Relaxed structures: Ba3Fe3Si2TaO14

One point defect at a time was put into Ba3Fe3Si2TaO14: O vacancy (site 1 of 3); Fe vacancy; Ta interstitial. The perfect cell has 46 atoms. Its lattice was held, and the atoms relaxed.

Ba3Fe3Si2TaO14 (P321), spin-polarized, not the ground state, relaxed in HSE06:
{"group": "P321", "cell": {"a": 8.597, "c": 5.233}, "sites": [["Ba", "3e", 0, 0.5706, 0], ["Fe", "3f", 0, 0.2541, 0.5], ["O", "2d", "1/3", "2/3", 0.7824], ["O", "6g", 0.103, 0.8878, 0.7763], ["O", "6g", 0.1754, 0.4766, 0.354], ["Si", "2d", "1/3", "2/3", 0.4775], ["Ta", "1a", 0, 0, 0]]}

A neutral O vacancy (site 1 of 3) in Ba3Fe3Si2TaO14 (P321), 46-atom cell, spin-polarized, not the ground state, relaxed in HSE06:
{"group": "P3", "cell": {"a": 8.597, "c": 10.465}, "sites": [["Ba", "3d", 0.0037, 0.4313, 0.497], ["Ba", "3d", 0.4306, 0.008, 0.9993], ["Fe", "3d", 0.0022, 0.7458, 0.2505], ["Fe", "3d", 0.0027, 0.7461, 0.7507], ["O", "1b", "1/3", "2/3", 0.6143], ["O", "1c", "2/3", "1/3", 0.391], ["O", "1c", "2/3", "1/3", 0.892], ["O", "3d", 0.1038, 0.2157, 0.6119], ["O", "3d", 0.104, 0.216, 0.1103], ["O", "3d", 0.1772, 0.7002, 0.3216], ["O", "3d", 0.1784, 0.7028, 0.8294], ["O", "3d", 0.2149, 0.1033, 0.3881], ["O", "3d", 0.2152, 0.103, 0.8872], ["O", "3d", 0.4761, 0.2995, 0.1763], ["O", "3d", 0.4792, 0.3097, 0.6792], ["Si", "1b", "1/3", "2/3", 0.2467], ["Si", "1b", "1/3", "2/3", 0.7666], ["Si", "1c", "2/3", "1/3", 0.2387], ["Si", "1c", "2/3", "1/3", 0.7388], ["Ta", "1a", 0, 0, 0.0002], ["Ta", "1a", 0, 0, 0.4997]]}

A neutral O vacancy (site 1 of 3) in Ba3Fe3Si2TaO14 (P321), 46-atom cell, spin-polarized, not the ground state, relaxed in PBEsol:
{"group": "P3", "cell": {"a": 8.545, "c": 10.409}, "sites": [["Ba", "3d", 0.0031, 0.4323, 0.4973], ["Ba", "3d", 0.4326, 0.0088, 0.999], ["Fe", "3d", 0.0008, 0.7472, 0.2504], ["Fe", "3d", 0.0031, 0.7477, 0.751], ["O", "1b", "1/3", "2/3", 0.6134], ["O", "1c", "2/3", "1/3", 0.3917], ["O", "1c", "2/3", "1/3", 0.8926], ["O", "3d", 0.1018, 0.2184, 0.1108], ["O", "3d", 0.1027, 0.2181, 0.6123], ["O", "3d", 0.1755, 0.7002, 0.3222], ["O", "3d", 0.1786, 0.705, 0.8328], ["O", "3d", 0.2173, 0.1019, 0.3889], ["O", "3d", 0.2175, 0.103, 0.8878], ["O", "3d", 0.4737, 0.296, 0.1728], ["O", "3d", 0.4771, 0.3081, 0.676], ["Si", "1b", "1/3", "2/3", 0.2469], ["Si", "1b", "1/3", "2/3", 0.7675], ["Si", "1c", "2/3", "1/3", 0.2376], ["Si", "1c", "2/3", "1/3", 0.7377], ["Ta", "1a", 0, 0, 0.0011], ["Ta", "1a", 0, 0, 0.4998]]}

A neutral O vacancy (site 1 of 3) in Ba3Fe3Si2TaO14 (P321), 46-atom cell, spin-polarized, not the ground state, relaxed in r2SCAN:
{"group": "P3", "cell": {"a": 8.583, "c": 10.488}, "sites": [["Ba", "3d", 0.0032, 0.4336, 0.4973], ["Ba", "3d", 0.4333, 0.0077, 0.9993], ["Fe", "3d", 0.0017, 0.7472, 0.2505], ["Fe", "3d", 0.0028, 0.7475, 0.7508], ["O", "1b", "1/3", "2/3", 0.6141], ["O", "1c", "2/3", "1/3", 0.391], ["O", "1c", "2/3", "1/3", 0.8917], ["O", "3d", 0.1035, 0.2169, 0.1103], ["O", "3d", 0.1035, 0.2168, 0.6119], ["O", "3d", 0.1779, 0.702, 0.321], ["O", "3d", 0.1799, 0.7054, 0.8296], ["O", "3d", 0.2159, 0.1031, 0.3888], ["O", "3d", 0.2163, 0.1033, 0.8878], ["O", "3d", 0.4749, 0.2964, 0.1759], ["O", "3d", 0.4777, 0.3067, 0.6785], ["Si", "1b", "1/3", "2/3", 0.2465], ["Si", "1b", "1/3", "2/3", 0.7663], ["Si", "1c", "2/3", "1/3", 0.2388], ["Si", "1c", "2/3", "1/3", 0.7387], ["Ta", "1a", 0, 0, 0.0005], ["Ta", "1a", 0, 0, 0.4999]]}

A neutral Fe vacancy in Ba3Fe3Si2TaO14 (P321), 46-atom cell, spin-polarized, not the ground state, relaxed in HSE06:
{"group": "C2", "cell": {"a": 14.89, "b": 8.597, "c": 10.465, "beta": 90.0}, "sites": [["Ba", "4c", 0.0046, 0.5517, 0.7557], ["Ba", "4c", 0.2118, 0.2188, 0.2623], ["Ba", "4c", 0.2194, 0.2152, 0.7421], ["Fe", "2a", 0, 0.2412, 0], ["Fe", "4c", 0.1234, 0.9096, 0.5298], ["Fe", "4c", 0.1272, 0.864, 0.9994], ["O", "4c", 0.047, 0.1689, 0.1588], ["O", "4c", 0.0509, 0.8306, 0.14], ["O", "4c", 0.0629, 0.8096, 0.6547], ["O", "4c", 0.0801, 0.4379, 0.4356], ["O", "4c", 0.0816, 0.0791, 0.6128], ["O", "4c", 0.09, 0.3782, 0.9366], ["O", "4c", 0.1028, 0.9912, 0.3667], ["O", "4c", 0.1029, 0.0075, 0.8731], ["O", "4c", 0.1516, 0.6665, 0.9267], ["O", "4c", 0.1625, 0.7172, 0.463], ["O", "4c", 0.1709, 0.5014, 0.652], ["O", "4c", 0.1709, 0.4984, 0.1435], ["O", "4c", 0.2365, 0.9314, 0.0734], ["O", "4c", 0.2475, 0.9632, 0.5773], ["Si", "4c", 0.1644, 0.5297, 0.5015], ["Si", "4c", 0.1697, 0.4944, 0.991], ["Ta", "4c", 0.0002, 0.9887, 0.7489]]}

A neutral Fe vacancy in Ba3Fe3Si2TaO14 (P321), 46-atom cell, spin-polarized, not the ground state, relaxed in PBEsol:
{"group": "C2", "cell": {"a": 14.801, "b": 8.545, "c": 10.409, "beta": 90.0}, "sites": [["Ba", "4c", 0.0021, 0.5458, 0.7501], ["Ba", "4c", 0.2105, 0.2297, 0.2722], ["Ba", "4c", 0.2173, 0.2193, 0.7391], ["Fe", "2a", 0, 0.2491, 0], ["Fe", "4c", 0.1193, 0.9064, 0.5271], ["Fe", "4c", 0.1256, 0.8663, 0.9985], ["O", "4c", 0.0436, 0.1682, 0.1554], ["O", "4c", 0.0501, 0.8271, 0.1334], ["O", "4c", 0.06, 0.8047, 0.6551], ["O", "4c", 0.0746, 0.0799, 0.6088], ["O", "4c", 0.0929, 0.3795, 0.9344], ["O", "4c", 0.0945, 0.4208, 0.4142], ["O", "4c", 0.1067, 0.9889, 0.3613], ["O", "4c", 0.109, 0.9999, 0.8679], ["O", "4c", 0.1529, 0.6724, 0.9221], ["O", "4c", 0.1586, 0.7158, 0.4597], ["O", "4c", 0.1693, 0.4981, 0.6483], ["O", "4c", 0.1735, 0.5044, 0.1435], ["O", "4c", 0.2319, 0.9384, 0.0765], ["O", "4c", 0.2364, 0.9741, 0.5755], ["Si", "4c", 0.1655, 0.5221, 0.4947], ["Si", "4c", 0.1724, 0.5001, 0.9899], ["Ta", "4c", 0.0003, 0.987, 0.2542]]}

A neutral Fe vacancy in Ba3Fe3Si2TaO14 (P321), 46-atom cell, spin-polarized, not the ground state, relaxed in r2SCAN:
{"group": "C2", "cell": {"a": 14.866, "b": 8.583, "c": 10.488, "beta": 90.0}, "sites": [["Ba", "4c", 0.0018, 0.5482, 0.7529], ["Ba", "4c", 0.2124, 0.2246, 0.2667], ["Ba", "4c", 0.2182, 0.2187, 0.7417], ["Fe", "2a", 0, 0.2437, 0], ["Fe", "4c", 0.1199, 0.9092, 0.5274], ["Fe", "4c", 0.127, 0.8647, 0.9992], ["O", "4c", 0.0467, 0.1704, 0.1585], ["O", "4c", 0.051, 0.8299, 0.1393], ["O", "4c", 0.0624, 0.8079, 0.6545], ["O", "4c", 0.0766, 0.0801, 0.6094], ["O", "4c", 0.091, 0.3787, 0.9359], ["O", "4c", 0.0937, 0.4238, 0.4214], ["O", "4c", 0.1042, 0.0069, 0.8701], ["O", "4c", 0.1051, 0.9891, 0.3653], ["O", "4c", 0.1514, 0.6683, 0.9246], ["O", "4c", 0.1595, 0.7148, 0.4602], ["O", "4c", 0.1697, 0.5, 0.649], ["O", "4c", 0.1726, 0.5012, 0.142], ["O", "4c", 0.2353, 0.9347, 0.0754], ["O", "4c", 0.2393, 0.9686, 0.5744], ["Si", "4c", 0.1664, 0.5261, 0.4981], ["Si", "4c", 0.1706, 0.4968, 0.9898], ["Ta", "4c", 0.0002, 0.9893, 0.7495]]}
